Relaxed structures: Ti4CN3

Films of Ti4CN3 with (110) faces were cut to different thicknesses. Each has the bulk's composition, and bare surfaces. Indices refer to the conventional cell of the ordered crystal (P4/mmm). On the cubic axes of the simpler crystal in which C and N aren't told apart, (110) is of the type {100}. The in-plane lattice was held at the bulk's, and all atoms relaxed.

Ti4CN3 (P4/mmm), relaxed in PBEsol (VASP):
{"group": "P4/mmm", "cell": {"a": 2.988, "c": 8.462}, "sites": [["C", "1a", 0, 0, 0], ["N", "1b", 0, 0, 0.5], ["N", "2h", 0.5, 0.5, 0.2518], ["Ti", "1c", 0.5, 0.5, 0], ["Ti", "1d", 0.5, 0.5, 0.5], ["Ti", "2g", 0, 0, 0.2482]]}

The (110) surface of Ti4CN3 (P4/mmm), 4.2 Å film, relaxed in PBEsol (VASP):
16
Lattice="8.4624 0 0 0 4.2263 0 0 0 15.1132" pbc="T T F"
C 0 2.113 6.416
N 2.138 0 6.491
N 6.325 0 6.491
N 4.231 2.113 6.493
Ti 0 0 6.574
Ti 4.231 0 6.611
Ti 2.09 2.113 6.594
Ti 6.372 2.113 6.594
Ti 2.09 0 8.519
Ti 6.372 0 8.519
Ti 0 2.113 8.539
Ti 4.231 2.113 8.502
N 4.231 0 8.62
N 2.138 2.113 8.622
N 6.325 2.113 8.622
C 0 0 8.697

The (110) surface of Ti4CN3 (P4/mmm), 6.3 Å film, relaxed in PBEsol (VASP):
24
Lattice="8.4624 0 0 0 4.2263 0 0 0 17.2264" pbc="T T F"
C 0 2.113 6.409
N 2.144 0 6.469
N 6.319 0 6.469
N 4.231 2.113 6.464
Ti 0 0 6.571
Ti 4.231 0 6.639
Ti 2.101 2.113 6.625
Ti 6.361 2.113 6.625
C 0 0 8.613
Ti 2.081 0 8.613
N 4.231 0 8.613
Ti 6.382 0 8.613
Ti 0 2.113 8.613
N 2.121 2.113 8.613
Ti 4.231 2.113 8.613
N 6.341 2.113 8.613
Ti 4.231 0 10.587
Ti 2.101 2.113 10.602
Ti 6.361 2.113 10.602
Ti 0 0 10.656
N 2.144 0 10.757
N 6.319 0 10.757
C 0 2.113 10.818
N 4.231 2.113 10.763

The (110) surface of Ti4CN3 (P4/mmm), 8.5 Å film, relaxed in PBEsol (VASP):
32
Lattice="8.4624 0 0 0 4.2263 0 0 0 19.3397" pbc="T T F"
C 0 2.113 6.4
N 2.139 0 6.497
N 6.323 0 6.497
N 4.231 2.113 6.483
Ti 0 0 6.57
Ti 4.231 0 6.648
Ti 2.104 2.113 6.627
Ti 6.359 2.113 6.627
C 0 0 8.579
N 4.231 0 8.579
Ti 0 2.113 8.636
N 2.123 2.113 8.584
N 6.339 2.113 8.584
Ti 2.089 0 8.664
Ti 6.373 0 8.664
Ti 4.231 2.113 8.667
Ti 0 0 10.704
Ti 4.231 0 10.672
Ti 2.089 2.113 10.675
Ti 6.373 2.113 10.675
N 2.123 0 10.756
N 6.339 0 10.756
C 0 2.113 10.761
N 4.231 2.113 10.76
Ti 2.104 0 12.712
Ti 6.359 0 12.712
Ti 4.231 2.113 12.692
Ti 0 2.113 12.77
N 2.139 2.113 12.842
N 6.323 2.113 12.842
C 0 0 12.94
N 4.231 0 12.857

The (110) surface of Ti4CN3 (P4/mmm), 10.6 Å film, relaxed in PBEsol (VASP):
40
Lattice="8.4624 0 0 0 4.2263 0 0 0 21.4529" pbc="T T F"
C 0 2.113 6.4
N 2.143 0 6.48
N 6.32 0 6.48
N 4.231 2.113 6.477
Ti 0 0 6.554
Ti 4.231 0 6.635
Ti 2.112 2.113 6.612
Ti 6.351 2.113 6.612
C 0 0 8.581
Ti 2.092 0 8.622
N 4.231 0 8.62
Ti 6.37 0 8.622
Ti 0 2.113 8.621
N 2.123 2.113 8.611
Ti 4.231 2.113 8.627
N 6.339 2.113 8.611
Ti 0 0 10.726
N 2.131 0 10.726
Ti 4.231 0 10.726
N 6.332 0 10.726
C 0 2.113 10.726
Ti 2.095 2.113 10.726
N 4.231 2.113 10.726
Ti 6.368 2.113 10.726
Ti 2.092 0 12.831
N 4.231 0 12.833
Ti 6.37 0 12.831
Ti 0 2.113 12.832
N 2.123 2.113 12.841
Ti 4.231 2.113 12.826
N 6.339 2.113 12.841
C 0 0 12.872
Ti 4.231 0 14.818
Ti 2.112 2.113 14.84
Ti 6.351 2.113 14.84
Ti 0 0 14.899
N 2.143 0 14.973
N 6.32 0 14.973
N 4.231 2.113 14.976
C 0 2.113 15.053
